Relaxed structures: Mn2AgAl

The amount of Cu in Mn2AgAl was varied, by putting it in place of one Mn atom in cells of 32, 16 and 8 atoms. In each cell the atoms and the lattice relaxed.

Cu substituting for Mn in Mn2AgAl (P4/mmm), 6.25% Cu, spin-polarized, not the ground state, relaxed in LDA (VASP):
{"group": "I4mm", "cell": {"a": 7.613, "c": 14.578}, "sites": [["Ag", "8d", 0, 0.2494, 0.9995], ["Ag", "8d", 0, 0.2498, 0.5001], ["Al", "8d", 0, 0.2505, 0.7489], ["Al", "8d", 0, 0.2519, 0.2508], ["Cu", "2a", 0, 0, 0.3685], ["Mn", "2a", 0, 0, 0.1339], ["Mn", "2a", 0, 0, 0.6341], ["Mn", "2a", 0, 0, 0.8632], ["Mn", "4b", 0, 0.5, 0.1326], ["Mn", "4b", 0, 0.5, 0.3662], ["Mn", "8c", 0.2469, 0.2469, 0.8663], ["Mn", "8c", 0.2474, 0.2474, 0.1351]]}

Cu substituting for Mn in Mn2AgAl (P4/mmm), 12.5% Cu, spin-polarized, not the ground state, relaxed in LDA (VASP):
{"group": "I4mm", "cell": {"a": 5.403, "c": 14.506}, "sites": [["Ag", "8c", 0.25, 0.25, 0.4999], ["Al", "8c", 0.2474, 0.2474, 0.7493], ["Cu", "2a", 0, 0, 0.3677], ["Mn", "2a", 0, 0, 0.1328], ["Mn", "2a", 0, 0, 0.6326], ["Mn", "2a", 0, 0, 0.8654], ["Mn", "4b", 0, 0.5, 0.1363], ["Mn", "4b", 0, 0.5, 0.366]]}

Cu substituting for Mn in Mn2AgAl (P4/mmm), 25% Cu, spin-polarized, not the ground state, relaxed in LDA (VASP):
8
Lattice="-2.7269 2.7269 0 -2.7269 -2.7269 0 2.7269 0 7.1247" pbc="T T T"
Mn 0 0 1.888
Mn -2.727 0 1.956
Al -1.363 -1.363 3.548
Al -1.363 1.363 3.548
Mn -2.727 0 5.217
Cu 0 0 5.229
Ag -1.363 -1.363 7.119
Ag -1.363 1.363 7.119
